Crystal record: Ag2Hf2MnF14 (C2/m)

The starting structure is that of Zr2Ag2ZnF14 (C2/m), with Zn replaced by Mn, and Zr replaced by Hf.

Method
VASP relaxed the atoms and the lattice in PBE+U, with PBE PAW potentials (F, Mn_pv, Ag, Hf_pv), a 520 eV cutoff, Gaussian smearing of 0.05 eV, U = 3.9 eV on Mn d and 4×4×3 k-points along the computed cell's own vectors. r2SCAN was run once at that geometry, with no U, from the same starting spins. The spins are collinear and spin–orbit coupling is left out, so no moment has an orbital part. An atom's moment is the part within a sphere round it, so the atoms' moments needn't add up to the cell's. In a test, such moments on V to Ni lay typically 0.2 to 0.4 μB from measured ordered moments.

Computing times, on virtual CPUs of a shared Intel Xeon server
Method | k-points | Work | Runs | Total CPU time
PBE+U (VASP) | 4×4×3 | 1 cell of 19 atoms, relaxed | 4 | 4.2 h
r2SCAN (VASP) | 4×4×3 | 1 cell of 19 atoms, fixed geometry | 1 | 2.2 h
A total includes any relaxation, mostly from another method's geometry, and further runs for band edges, spin states, other properties or references, whose cells and meshes can differ.

In a metal, r2SCAN tends to overstate moments. The PBE+U formation energy is against the pure elements, each relaxed by the same method but with no U on Mn. It includes the fitted corrections of Wang et al. (2021) that the Materials Project uses: −0.462 eV for each F and −1.668 eV for each Mn. In a test on known compounds, such values lay typically 0.05 eV per atom from measured enthalpies, and over 0.18 in one case of ten. It doesn't show whether the crystal is stable against other compounds.

Structure
The crystal is monoclinic, C2/m (No. 12), with a = 9.230 Å, b = 6.784 Å, c = 9.237 Å, β = 90.8°. These and the sites are of the conventional cell, and the computed one has 19 atoms.

Element | Site | Position | Spin moment in PBE+U (μB) | Spin moment in r2SCAN (μB)
F | 2a | 0, 0, 0 | 0.00 | 0.00
F | 8j | 0.0758, 0.2939, 0.1436 | 0.00 | 0.01
F | 4i | 0.2943, 0, 0.1080 | 0.02 | 0.03
F | 4i | 0.0972, 0, 0.7122 | 0.00 | 0.00
F | 8j | 0.1807, 0.1761, 0.3736 | 0.00 | 0.00
F | 2d | 0, 1/2, 1/2 | 0.02 | −0.01
Mn | 2b | 0, 1/2, 0 | 4.47 | 4.32
Ag | 4i | 0.3065, 0, 0.6054 | 0.04 | −0.01
Hf | 4i | 0.1026, 0, 0.2064 | 0.02 | 0.02

Results
Property | Method and value
Net spin moment of the 19-atom cell | PBE+U gives 4.79 μB, r2SCAN gives 4.57 μB
Formation energy | PBE+U gives −3.148 eV/atom
Volume | PBE+U gives 15.22 Å³ per atom

In PBE+U the state given has parallel spins, and no gap or one of under 0.1 eV. Its spins started with sizes of 5 μB on Mn. The crystal was relaxed from a start with parallel spins. No other order was tried, so the true one is left open. The relaxation kept the symmetry of the atoms and their starting spins. Any distortions of under 0.02 Å were then averaged out.